Hexagonal In4SeS3 from first principles

In4SeS3 was modelled from Ga4SeS3 (P3m1; itself made from GaS by substitution) by replacing Ga by In, then rearranging the S and Se atoms into a pattern of space group P-6m2.

How was it computed?
We optimised the atoms and lattice with plane-wave r2SCAN+D3(BJ) in VASP, keeping the symmetry. We then ran the hybrid HSE06@PBE (GPAW) on the result. For comparison we relaxed it with PBE+D3(BJ) (GPAW).

Computing times, on virtual CPUs of a shared server
Method | k-points | One run
r2SCAN+D3(BJ) (VASP) | 8×8×1 | not given
r2SCAN+D3(BJ) (GPAW) | 8×8×1 | 27 min on 8 CPUs
PBE+D3(BJ) (GPAW) | 8×8×1 | 3.9 min on 6 CPUs
HSE06@PBE (GPAW) | 4×4×1 | 3.4 min on 6 CPUs
One run is the wall time to compute the 16-atom cell from scratch, at fixed geometry with those k-points, plus any analysis of its bands, orbitals and charges, which differs between methods.

The formation energy's elemental references include the S8 molecule.

Where are the atoms?
Hexagonal, P-6m2 (No. 187), with a = 3.908 Å, c = 32.961 Å
S 2i (2/3, 1/3, 0.0770), 2i (2/3, 1/3, 0.4229), 2h (1/3, 2/3, 0.1688)
Se 2h (1/3, 2/3, 0.3283)
In 2h (1/3, 2/3, 0.0423), 2h (1/3, 2/3, 0.4576), 2i (2/3, 1/3, 0.2880), 2i (2/3, 1/3, 0.2035)

What is known of its stability?
At 0 K, the machine-learned potential MACE-MPA-0+D3(BJ) finds no imaginary vibration in a supercell of 64 atoms.

What does the calculation predict?
Property | r2SCAN+D3(BJ) | HSE06@PBE | PBE+D3(BJ)
Band gap (eV) | 1.15 | 1.41 | 0.66
Formation energy (eV/atom) | −0.722 | n/a | −0.573
Volume per atom (Å³) | 27.24 | n/a | 26.87
Harmonic-mean electron mass (m_e) | 0.168 | n/a | n/a
Harmonic-mean hole mass (m_e) | 0.32 | n/a | n/a

In r2SCAN+D3(BJ) the gap is direct in this ordered cell; the conduction edge is mainly In s and S s.